Relaxed structures: FeGa2Se4

In FeGa2Se4, every Se atom was replaced by S or Te. Each began in the structure of FeGa2Se4, and the atoms and the lattice relaxed within its symmetry.

FeGa2Se4 (P-42m), spin-polarized, not the ground state, relaxed in r2SCAN (our DFT code):
{"group": "P-42m", "cell": {"a": 5.442, "c": 5.729}, "sites": [["Fe", "1a", 0, 0, 0], ["Ga", "2f", 0, 0.5, 0.5], ["Se", "4n", 0.2619, 0.2619, 0.2418]]}

FeGa2Se4 (P-42m), spin-polarized, not the ground state, relaxed in HSE06 (our DFT code):
{"group": "P-42m", "cell": {"a": 5.462, "c": 5.794}, "sites": [["Fe", "1a", 0, 0, 0], ["Ga", "2f", 0, 0.5, 0.5], ["Se", "4n", 0.2635, 0.2635, 0.246]]}

FeGa2Se4 (P-42m), spin-polarized, not the ground state, relaxed in LDA (CP2K):
{"group": "P-42m", "cell": {"a": 5.371, "c": 5.515}, "sites": [["Fe", "1a", 0, 0, 0], ["Ga", "2f", 0, 0.5, 0.5], ["Se", "4n", 0.2643, 0.2643, 0.2284]]}

FeGa2S4 (P-42m), spin-polarized, not the ground state, relaxed in r2SCAN (our DFT code):
{"group": "P-42m", "cell": {"a": 5.17, "c": 5.477}, "sites": [["Fe", "1a", 0, 0, 0], ["Ga", "2f", 0, 0.5, 0.5], ["S", "4n", 0.2578, 0.2578, 0.2474]]}

FeGa2S4 (P-42m), spin-polarized, not the ground state, relaxed in SCAN+rVV10 (VASP):
{"group": "P-42m", "cell": {"a": 5.145, "c": 5.435}, "sites": [["Fe", "1a", 0, 0, 0], ["Ga", "2f", 0, 0.5, 0.5], ["S", "4n", 0.2589, 0.2589, 0.2448]]}

FeGa2S4 (P-42m), spin-polarized, not the ground state, relaxed in HSE06 (our DFT code):
{"group": "P-42m", "cell": {"a": 5.189, "c": 5.557}, "sites": [["Fe", "1a", 0, 0, 0], ["Ga", "2f", 0, 0.5, 0.5], ["S", "4n", 0.2589, 0.2589, 0.2524]]}

FeGa2Te4 (P-42m), spin-polarized, not the ground state, relaxed in r2SCAN (our DFT code):
{"group": "P-42m", "cell": {"a": 5.916, "c": 6.148}, "sites": [["Fe", "1a", 0, 0, 0], ["Ga", "2f", 0, 0.5, 0.5], ["Te", "4n", 0.2622, 0.2622, 0.2365]]}

FeGa2Te4 (P-42m), spin-polarized, not the ground state, relaxed in SCAN+rVV10 (VASP):
{"group": "P-42m", "cell": {"a": 5.875, "c": 6.06}, "sites": [["Fe", "1a", 0, 0, 0], ["Ga", "2f", 0, 0.5, 0.5], ["Te", "4n", 0.2629, 0.2629, 0.2319]]}

FeGa2Te4 (P-42m), spin-polarized, not the ground state, relaxed in HSE06 (our DFT code):
{"group": "P-42m", "cell": {"a": 5.935, "c": 6.188}, "sites": [["Fe", "1a", 0, 0, 0], ["Ga", "2f", 0, 0.5, 0.5], ["Te", "4n", 0.2649, 0.2649, 0.2402]]}

FeGa2Te4 (P-42m), spin-polarized, not the ground state, relaxed in LDA (CP2K):
{"group": "P-42m", "cell": {"a": 5.825, "c": 5.919}, "sites": [["Fe", "1a", 0, 0, 0], ["Ga", "2f", 0, 0.5, 0.5], ["Te", "4n", 0.2643, 0.2643, 0.2235]]}

FeGa2S4 (P-42m), held on the lattice of FeGa2Se4, spin-polarized, relaxed in r2SCAN (our DFT code):
{"group": "P-42m", "cell": {"a": 5.442, "c": 5.73}, "sites": [["Fe", "1a", 0, 0, 0], ["Ga", "2f", 0, 0.5, 0.5], ["S", "4n", 0.2468, 0.2468, 0.261]]}

FeGa2S4 (P-42m), held on the lattice of FeGa2Se4, spin-polarized, relaxed in PBEsol (our DFT code):
{"group": "P-42m", "cell": {"a": 5.407, "c": 5.58}, "sites": [["Fe", "1a", 0, 0, 0], ["Ga", "2f", 0, 0.5, 0.5], ["S", "4n", 0.2452, 0.2452, 0.251]]}

FeGa2S4 (P-42m), held on the lattice of FeGa2Se4, spin-polarized, relaxed in SCAN+rVV10 (VASP):
{"group": "P-42m", "cell": {"a": 5.427, "c": 5.659}, "sites": [["Fe", "1a", 0, 0, 0], ["Ga", "2f", 0, 0.5, 0.5], ["S", "4n", 0.2472, 0.2472, 0.2581]]}

FeGa2S4 (P-42m), held on the lattice of FeGa2Se4, spin-polarized, relaxed in HSE06 (our DFT code):
{"group": "P-42m", "cell": {"a": 5.461, "c": 5.794}, "sites": [["Fe", "1a", 0, 0, 0], ["Ga", "2f", 0, 0.5, 0.5], ["S", "4n", 0.2481, 0.2481, 0.2661]]}
